Relaxed structures: SnCdS2

In SnCdS2, every Cd atom was replaced by Be, Mg, Hg or Pb. Each began in the structure of SnCdS2, and the atoms and the lattice relaxed within its symmetry.

SnHgS2 (P4mm), unstable to distortion according to a learned potential, relaxed in rev-vdW-DF2 (VASP):
{"group": "P4mm", "cell": {"a": 5.122, "c": 3.759}, "sites": [["Hg", "1b", 0.5, 0.5, 0.8776], ["S", "2c", 0, 0.5, 0.9271], ["Sn", "1a", 0, 0, 0.2682]]}

SnPbS2 (P4mm), unstable to distortion according to a learned potential, relaxed in rev-vdW-DF2 (VASP):
{"group": "P4mm", "cell": {"a": 5.002, "c": 4.068}, "sites": [["Pb", "1b", 0.5, 0.5, 0.6744], ["S", "2c", 0, 0.5, 0.0146], ["Sn", "1a", 0, 0, 0.2965]]}

SnMgS2 (P4mm), held on the lattice of SnCdS2, relaxed in rev-vdW-DF2 (VASP):
{"group": "P4mm", "cell": {"a": 5.03, "c": 3.856}, "sites": [["Mg", "1b", 0.5, 0.5, 0.8766], ["S", "2c", 0, 0.5, 0.9289], ["Sn", "1a", 0, 0, 0.2656]]}
